Relaxed structures: RuH

In RuH, one Ru atom in 16 was replaced by Ti, Mn or Fe. All runs used one cell of 32 atoms, in which the atoms and the lattice relaxed.

RuH (Fm-3m), relaxed in SG4 (VASP):
{"group": "Fm-3m", "cell": {"a": 3.952}, "sites": [["H", "4b", 0, 0, 0.5], ["Ru", "4a", 0, 0, 0]]}

RuH (Fm-3m), relaxed in HSE06 (our DFT code):
{"group": "Fm-3m", "cell": {"a": 3.943}, "sites": [["H", "4b", 0, 0, 0.5], ["Ru", "4a", 0, 0, 0]]}

RuH (Fm-3m), relaxed in HSE12 (our DFT code):
{"group": "Fm-3m", "cell": {"a": 3.935}, "sites": [["H", "4b", 0, 0, 0.5], ["Ru", "4a", 0, 0, 0]]}

Ti substituting for Ru in RuH (Fm-3m), 1 in 16, relaxed in r2SCAN (our DFT code):
{"group": "Im-3m", "cell": {"a": 7.95}, "sites": [["H", "8c", 0.25, 0.25, 0.25], ["H", "12d", 0, 0.25, 0.5], ["H", "12e", 0, 0, 0.2572], ["Ru", "6b", 0, 0, 0.5], ["Ru", "24h", 0, 0.2494, 0.2494], ["Ti", "2a", 0, 0, 0]]}

Ti substituting for Ru in RuH (Fm-3m), 1 in 16, relaxed in PBEsol (our DFT code):
{"group": "Im-3m", "cell": {"a": 7.918}, "sites": [["H", "8c", 0.25, 0.25, 0.25], ["H", "12d", 0, 0.25, 0.5], ["H", "12e", 0, 0, 0.2564], ["Ru", "6b", 0, 0, 0.5], ["Ru", "24h", 0, 0.2495, 0.2495], ["Ti", "2a", 0, 0, 0]]}

Ti substituting for Ru in RuH (Fm-3m), 1 in 16, relaxed in SG4 (VASP):
{"group": "Im-3m", "cell": {"a": 7.913}, "sites": [["H", "8c", 0.25, 0.25, 0.25], ["H", "12d", 0, 0.25, 0.5], ["H", "12e", 0, 0, 0.2564], ["Ru", "6b", 0, 0, 0.5], ["Ru", "24h", 0, 0.2495, 0.2495], ["Ti", "2a", 0, 0, 0]]}

Ti substituting for Ru in RuH (Fm-3m), 1 in 16, relaxed in HSE06 (our DFT code):
{"group": "Im-3m", "cell": {"a": 7.899}, "sites": [["H", "8c", 0.25, 0.25, 0.25], ["H", "12d", 0, 0.25, 0.5], ["H", "12e", 0, 0, 0.2588], ["Ru", "6b", 0, 0, 0.5], ["Ru", "24h", 0, 0.2495, 0.2495], ["Ti", "2a", 0, 0, 0]]}

Ti substituting for Ru in RuH (Fm-3m), 1 in 16, relaxed in HSE12 (our DFT code):
{"group": "Im-3m", "cell": {"a": 7.883}, "sites": [["H", "8c", 0.25, 0.25, 0.25], ["H", "12d", 0, 0.25, 0.5], ["H", "12e", 0, 0, 0.2591], ["Ru", "6b", 0, 0, 0.5], ["Ru", "24h", 0, 0.2496, 0.2496], ["Ti", "2a", 0, 0, 0]]}

Mn substituting for Ru in RuH (Fm-3m), 1 in 16, spin-polarized, relaxed in r2SCAN (our DFT code):
{"group": "Im-3m", "cell": {"a": 7.94}, "sites": [["H", "8c", 0.25, 0.25, 0.25], ["H", "12d", 0, 0.25, 0.5], ["H", "12e", 0, 0, 0.2549], ["Mn", "2a", 0, 0, 0], ["Ru", "6b", 0, 0, 0.5], ["Ru", "24h", 0, 0.2505, 0.2505]]}

Mn substituting for Ru in RuH (Fm-3m), 1 in 16, spin-polarized, relaxed in PBEsol (our DFT code):
{"group": "Im-3m", "cell": {"a": 7.885}, "sites": [["H", "8c", 0.25, 0.25, 0.25], ["H", "12d", 0, 0.25, 0.5], ["H", "12e", 0, 0, 0.2419], ["Mn", "2a", 0, 0, 0], ["Ru", "6b", 0, 0, 0.5], ["Ru", "24h", 0, 0.2492, 0.2492]]}

Mn substituting for Ru in RuH (Fm-3m), 1 in 16, spin-polarized, relaxed in HSE06 (our DFT code):
{"group": "Im-3m", "cell": {"a": 7.905}, "sites": [["H", "8c", 0.25, 0.25, 0.25], ["H", "12d", 0, 0.25, 0.5], ["H", "12e", 0, 0, 0.2611], ["Mn", "2a", 0, 0, 0], ["Ru", "6b", 0, 0, 0.5], ["Ru", "24h", 0, 0.2518, 0.2518]]}

Fe substituting for Ru in RuH (Fm-3m), 1 in 16, spin-polarized, relaxed in r2SCAN (our DFT code):
{"group": "Im-3m", "cell": {"a": 7.928}, "sites": [["Fe", "2a", 0, 0, 0], ["H", "8c", 0.25, 0.25, 0.25], ["H", "12d", 0, 0.25, 0.5], ["H", "12e", 0, 0, 0.2502], ["Ru", "6b", 0, 0, 0.5], ["Ru", "24h", 0, 0.2499, 0.2499]]}

Fe substituting for Ru in RuH (Fm-3m), 1 in 16, spin-polarized, relaxed in PBEsol (our DFT code):
{"group": "Im-3m", "cell": {"a": 7.882}, "sites": [["Fe", "2a", 0, 0, 0], ["H", "8c", 0.25, 0.25, 0.25], ["H", "12d", 0, 0.25, 0.5], ["H", "12e", 0, 0, 0.238], ["Ru", "6b", 0, 0, 0.5], ["Ru", "24h", 0, 0.2497, 0.2497]]}

Fe substituting for Ru in RuH (Fm-3m), 1 in 16, spin-polarized, relaxed in HSE06 (our DFT code):
{"group": "Im-3m", "cell": {"a": 7.887}, "sites": [["Fe", "2a", 0, 0, 0], ["H", "8c", 0.25, 0.25, 0.25], ["H", "12d", 0, 0.25, 0.5], ["H", "12e", 0, 0, 0.2566], ["Ru", "6b", 0, 0, 0.5], ["Ru", "24h", 0, 0.2504, 0.2504]]}

Fe substituting for Ru in RuH (Fm-3m), 1 in 16, spin-polarized, relaxed in HSE12 (our DFT code):
{"group": "Im-3m", "cell": {"a": 7.876}, "sites": [["Fe", "2a", 0, 0, 0], ["H", "8c", 0.25, 0.25, 0.25], ["H", "12d", 0, 0.25, 0.5], ["H", "12e", 0, 0, 0.2584], ["Ru", "6b", 0, 0, 0.5], ["Ru", "24h", 0, 0.2502, 0.2502]]}
